Hexagonal BaGeP from first principles

BaGeP was derived from BaGeAs (P-6m2) by replacing As by P.

The geometry is from r2SCAN (our DFT code, 500 eV cutoff) under symmetry constraints. Values from the hybrid HSE06 (our DFT code) follow a separate relaxation.

Computing times, on virtual CPUs of a shared AMD EPYC server
Method | k-points | One run
r2SCAN (our DFT code) | 9×9×8 | 36 s on 1 CPU
r2SCAN (VASP) | 9×9×8 | not given
MS2 (GPAW) | 9×9×8 | not given
r2SCAN-L (VASP) | 9×9×8 | not given
HSE03 (our DFT code) | 7×7×7 | 34 s on 2 CPUs
HSE06 (our DFT code) | 7×7×7 | 37 s on 2 CPUs
One run is the wall time to compute the 3-atom cell from scratch, at fixed geometry with those k-points, plus any analysis of its bands, orbitals and charges, which differs between methods.

The formation energy's elemental references include orthorhombic P. The plasma energy is the unscreened one, from the bands' slopes on the Fermi surface, which was sampled on a fine grid of its own, and not on the k-mesh. It is not the plasmon's energy, which is shifted by transitions between bands. Among metals that have been measured, Drude fits to optical data mostly come within 10% of such values for simple and noble metals. They are up to about 40% lower for transition metals and their compounds, and lower still for strongly correlated ones. The mean over directions is a root mean square, and can be far from the value in any one direction: here the values in the basal plane and along c differ by a factor of up to 1.7. The product ρλ of resistivity and mean free path follows from the Fermi surface alone, which was sampled on a fine grid of its own, and not on the k-mesh. It assumes one mean free path λ for all electrons, and gives neither ρ nor λ by itself. The smaller it is, the less resistivity a thin film's or wire's surfaces add. As a guide to real films it is rough: among metals that have been measured, fits to resistivity against thickness match it for some, and are larger for most, at times tenfold. The mean over directions is a harmonic one, and can be far from the value in any one direction: here the values in the basal plane and along c differ by a factor of up to 2.3. HSE06 tends to make a metal's bands too wide and its moments too large, so a GGA is often nearer to measurement.

The crystal is hexagonal, P-6m2 (No. 187), with a = 4.434 Å, c = 4.781 Å. Its sites are Ge 1d (1/3, 2/3, 1/2); P 1f (2/3, 1/3, 1/2); Ba 1a (0, 0, 0).

At 0 K, PBEsol in our DFT code finds an imaginary vibration in a supercell of 81 atoms, which may only come from too few k-points, though local-orbital PBEsol in the program SIESTA finds no imaginary vibration at the zone centre.

Formation energy (eV/atom): r2SCAN gives −0.670, HSE06 gives −0.591
Volume per atom (Å³): r2SCAN gives 27.13, HSE06 gives 27.17
Drude plasma energy (mean over directions), in eV: r2SCAN gives 4.78
Resistivity times mean free path, ρλ (mean over directions), in 10⁻¹⁶ Ω m²: r2SCAN gives 17.0

It has no band gap in r2SCAN, and the states at the Fermi level are mainly Ge p and P p. It has none in HSE03 or HSE06 either. PBEsol+D3(BJ) in the program VASP disagrees on the volume per atom, giving 24.93 Å³.